Relaxed structures: ZrTi3C2S2

One point defect at a time was put into ZrTi3C2S2: Ti vacancy (site 3 of 3); Zr vacancy. The perfect cell has 32 atoms. Its lattice was held, and the atoms relaxed.

ZrTi3C2S2 (P3m1), relaxed in r2SCAN+SOC:
{"group": "P3m1", "cell": {"a": 3.264, "c": 11.471}, "sites": [["C", "1c", "2/3", "1/3", 0.1137], ["C", "1c", "2/3", "1/3", 0.596], ["S", "1a", 0, 0, 0.3539], ["S", "1b", "1/3", "2/3", 0.8377], ["Ti", "1a", 0, 0, 0.6911], ["Ti", "1b", "1/3", "2/3", 0.207], ["Ti", "1b", "1/3", "2/3", 0.5004], ["Zr", "1a", 0, 0, 0.0004]]}

A neutral Ti vacancy (site 3 of 3) in ZrTi3C2S2 (P3m1), 32-atom cell, relaxed in r2SCAN:
{"group": "P3m1", "cell": {"a": 6.528, "c": 11.472}, "sites": [["C", "1c", "2/3", "1/3", 0.1179], ["C", "1c", "2/3", "1/3", 0.5978], ["C", "3d", 0.1669, 0.3338, 0.5953], ["C", "3d", 0.1758, 0.3516, 0.1082], ["S", "1a", 0, 0, 0.8393], ["S", "1b", "1/3", "2/3", 0.3532], ["S", "3d", 0.3315, 0.1658, 0.3567], ["S", "3d", 0.5016, 0.0031, 0.8376], ["Ti", "1a", 0, 0, 0.4957], ["Ti", "1b", "1/3", "2/3", 0.6902], ["Ti", "3d", 0.0057, 0.5029, 0.2069], ["Ti", "3d", 0.331, 0.1655, 0.6919], ["Ti", "3d", 0.5031, 0.0063, 0.4981], ["Zr", "1b", "1/3", "2/3", 0.995], ["Zr", "3d", 0.3273, 0.1636, 0.0066]]}

A neutral Ti vacancy (site 3 of 3) in ZrTi3C2S2 (P3m1), 32-atom cell, relaxed in PBEsol:
{"group": "P3m1", "cell": {"a": 6.452, "c": 11.387}, "sites": [["C", "1c", "2/3", "1/3", 0.1181], ["C", "1c", "2/3", "1/3", 0.5975], ["C", "3d", 0.1669, 0.3337, 0.5949], ["C", "3d", 0.1746, 0.3492, 0.11], ["S", "1a", 0, 0, 0.8388], ["S", "1b", "1/3", "2/3", 0.3535], ["S", "3d", 0.3299, 0.165, 0.3557], ["S", "3d", 0.5013, 0.0026, 0.8373], ["Ti", "1a", 0, 0, 0.4958], ["Ti", "1b", "1/3", "2/3", 0.6909], ["Ti", "3d", 0.0048, 0.5024, 0.2078], ["Ti", "3d", 0.3313, 0.1656, 0.6924], ["Ti", "3d", 0.5028, 0.0056, 0.4974], ["Zr", "1b", "1/3", "2/3", 0.9954], ["Zr", "3d", 0.328, 0.164, 0.0053]]}

A neutral Ti vacancy (site 3 of 3) in ZrTi3C2S2 (P3m1), 32-atom cell, relaxed in r2SCAN+SOC:
{"group": "P3m1", "cell": {"a": 6.529, "c": 11.471}, "sites": [["C", "1c", "2/3", "1/3", 0.1178], ["C", "1c", "2/3", "1/3", 0.5978], ["C", "3d", 0.1669, 0.3338, 0.5953], ["C", "3d", 0.1758, 0.3516, 0.1081], ["S", "1a", 0, 0, 0.8394], ["S", "1b", "1/3", "2/3", 0.3532], ["S", "3d", 0.3315, 0.1658, 0.3567], ["S", "3d", 0.5016, 0.0031, 0.8376], ["Ti", "1a", 0, 0, 0.4957], ["Ti", "1b", "1/3", "2/3", 0.6902], ["Ti", "3d", 0.0057, 0.5029, 0.2069], ["Ti", "3d", 0.331, 0.1655, 0.6919], ["Ti", "3d", 0.5031, 0.0063, 0.4981], ["Zr", "1b", "1/3", "2/3", 0.995], ["Zr", "3d", 0.3273, 0.1636, 0.0066]]}

A neutral Zr vacancy in ZrTi3C2S2 (P3m1), 32-atom cell, relaxed in r2SCAN:
{"group": "P3m1", "cell": {"a": 6.528, "c": 11.472}, "sites": [["C", "1c", "2/3", "1/3", 0.1104], ["C", "1c", "2/3", "1/3", 0.595], ["C", "3d", 0.1607, 0.3215, 0.1165], ["C", "3d", 0.1665, 0.3331, 0.5969], ["S", "1a", 0, 0, 0.8387], ["S", "1b", "1/3", "2/3", 0.353], ["S", "3d", 0.0035, 0.5017, 0.8355], ["S", "3d", 0.3352, 0.1676, 0.3547], ["Ti", "1a", 0, 0, 0.2104], ["Ti", "1a", 0, 0, 0.5013], ["Ti", "1b", "1/3", "2/3", 0.6948], ["Ti", "3d", 0.0014, 0.5007, 0.5], ["Ti", "3d", 0.0109, 0.5055, 0.2021], ["Ti", "3d", 0.3387, 0.1693, 0.6936], ["Zr", "3d", 0.3316, 0.1658, 0]]}

A neutral Zr vacancy in ZrTi3C2S2 (P3m1), 32-atom cell, relaxed in PBEsol:
{"group": "P3m1", "cell": {"a": 6.452, "c": 11.387}, "sites": [["C", "1c", "2/3", "1/3", 0.1113], ["C", "1c", "2/3", "1/3", 0.595], ["C", "3d", 0.1619, 0.3238, 0.1161], ["C", "3d", 0.1665, 0.333, 0.5969], ["S", "1a", 0, 0, 0.8382], ["S", "1b", "1/3", "2/3", 0.3533], ["S", "3d", 0.005, 0.5025, 0.8359], ["S", "3d", 0.335, 0.1675, 0.3543], ["Ti", "1a", 0, 0, 0.2104], ["Ti", "1a", 0, 0, 0.5004], ["Ti", "1b", "1/3", "2/3", 0.6945], ["Ti", "3d", 0.0011, 0.5005, 0.4993], ["Ti", "3d", 0.0098, 0.5049, 0.2033], ["Ti", "3d", 0.3381, 0.169, 0.6941], ["Zr", "3d", 0.3321, 0.166, 0.9995]]}

A neutral Zr vacancy in ZrTi3C2S2 (P3m1), 32-atom cell, relaxed in r2SCAN+SOC:
{"group": "P3m1", "cell": {"a": 6.529, "c": 11.471}, "sites": [["C", "1c", "2/3", "1/3", 0.1103], ["C", "1c", "2/3", "1/3", 0.595], ["C", "3d", 0.1607, 0.3215, 0.1165], ["C", "3d", 0.1665, 0.333, 0.5969], ["S", "1a", 0, 0, 0.8387], ["S", "1b", "1/3", "2/3", 0.353], ["S", "3d", 0.0035, 0.5017, 0.8355], ["S", "3d", 0.3352, 0.1676, 0.3547], ["Ti", "1a", 0, 0, 0.2104], ["Ti", "1a", 0, 0, 0.5013], ["Ti", "1b", "1/3", "2/3", 0.6948], ["Ti", "3d", 0.0013, 0.5007, 0.4999], ["Ti", "3d", 0.0109, 0.5055, 0.2021], ["Ti", "3d", 0.3387, 0.1694, 0.6936], ["Zr", "3d", 0.3316, 0.1658, 0]]}
